Relaxed structures: TaWN

One point defect at a time was put into TaWN: N vacancy; Ta vacancy; N interstitial. The perfect cell has 27 atoms. Its lattice was held, and the atoms relaxed.

TaWN (P3m1), relaxed in r2SCAN (VASP):
{"group": "P3m1", "cell": {"a": 3.032, "c": 4.831}, "sites": [["N", "1a", 0, 0, 0.9953], ["Ta", "1c", "2/3", "1/3", 0.263], ["W", "1b", "1/3", "2/3", 0.7416]]}

A neutral N vacancy in TaWN (P3m1), 27-atom cell, relaxed in r2SCAN (VASP):
{"group": "R3m", "cell": {"a": 9.097, "c": 14.492}, "sites": [["N", "3a", 0, 0, 0.3346], ["N", "3a", 0, 0, 0.6704], ["N", "18c", 0.0001, 0.3326, 0.6682], ["Ta", "9b", 0.1086, 0.2173, 0.9149], ["Ta", "9b", 0.1102, 0.5551, 0.247], ["Ta", "9b", 0.1107, 0.5553, 0.9117], ["W", "9b", 0.2103, 0.1052, 0.0812], ["W", "9b", 0.221, 0.442, 0.0858], ["W", "9b", 0.2218, 0.4435, 0.4208]]}

A neutral N vacancy in TaWN (P3m1), 27-atom cell, relaxed in PBEsol (VASP):
{"group": "R3m", "cell": {"a": 9.134, "c": 14.196}, "sites": [["N", "3a", 0, 0, 0.3363], ["N", "3a", 0, 0, 0.6684], ["N", "18c", 0.0039, 0.3363, 0.6682], ["Ta", "9b", 0.1093, 0.2186, 0.9135], ["Ta", "9b", 0.1096, 0.5548, 0.2479], ["Ta", "9b", 0.1109, 0.2218, 0.2482], ["W", "9b", 0.2111, 0.1055, 0.0826], ["W", "9b", 0.2206, 0.4412, 0.085], ["W", "9b", 0.2222, 0.1111, 0.7511]]}

A neutral Ta vacancy in TaWN (P3m1), 27-atom cell, relaxed in r2SCAN (VASP):
{"group": "R3m", "cell": {"a": 9.097, "c": 14.492}, "sites": [["N", "9b", 0.2134, 0.1067, 0.4403], ["N", "9b", 0.2165, 0.1082, 0.78], ["N", "9b", 0.2203, 0.4406, 0.7807], ["Ta", "3a", 0, 0, 0.031], ["Ta", "3a", 0, 0, 0.6857], ["Ta", "18c", 0.0072, 0.3381, 0.0251], ["W", "9b", 0.0933, 0.5466, 0.8632], ["W", "9b", 0.104, 0.552, 0.5358], ["W", "9b", 0.1088, 0.2175, 0.5249]]}

A neutral Ta vacancy in TaWN (P3m1), 27-atom cell, relaxed in PBEsol (VASP):
{"group": "R3m", "cell": {"a": 9.134, "c": 14.196}, "sites": [["N", "9b", 0.2118, 0.1059, 0.1075], ["N", "9b", 0.2196, 0.1098, 0.4465], ["N", "9b", 0.2217, 0.4433, 0.4478], ["Ta", "3a", 0, 0, 0.3556], ["Ta", "3a", 0, 0, 0.6971], ["Ta", "18c", 0.0062, 0.3375, 0.693], ["W", "9b", 0.0944, 0.5472, 0.5286], ["W", "9b", 0.1067, 0.5534, 0.1992], ["W", "9b", 0.109, 0.218, 0.1919]]}

A neutral N interstitial in TaWN (P3m1), 27-atom cell, relaxed in r2SCAN (VASP):
{"group": "R3m", "cell": {"a": 9.097, "c": 14.492}, "sites": [["N", "3a", 0, 0, 0.1622], ["N", "3a", 0, 0, 0.342], ["N", "3a", 0, 0, 0.668], ["N", "3a", 0, 0, 0.9902], ["N", "18c", 0.0062, 0.3373, 0.3354], ["Ta", "9b", 0.1073, 0.5537, 0.5796], ["Ta", "9b", 0.1105, 0.2211, 0.2464], ["Ta", "9b", 0.1111, 0.2222, 0.578], ["W", "9b", 0.2196, 0.1098, 0.7559], ["W", "9b", 0.2205, 0.441, 0.0871], ["W", "9b", 0.2206, 0.4411, 0.75]]}

A neutral N interstitial in TaWN (P3m1), 27-atom cell, relaxed in PBEsol (VASP):
{"group": "R3m", "cell": {"a": 9.134, "c": 14.196}, "sites": [["N", "3a", 0, 0, 0.1623], ["N", "3a", 0, 0, 0.3429], ["N", "3a", 0, 0, 0.6678], ["N", "3a", 0, 0, 0.9897], ["N", "18c", 0.0053, 0.3365, 0.3355], ["Ta", "9b", 0.1075, 0.5537, 0.5804], ["Ta", "9b", 0.1103, 0.2206, 0.2475], ["Ta", "9b", 0.1111, 0.2222, 0.5792], ["W", "9b", 0.2193, 0.1096, 0.7545], ["W", "9b", 0.2204, 0.4408, 0.0861], ["W", "9b", 0.221, 0.442, 0.749]]}
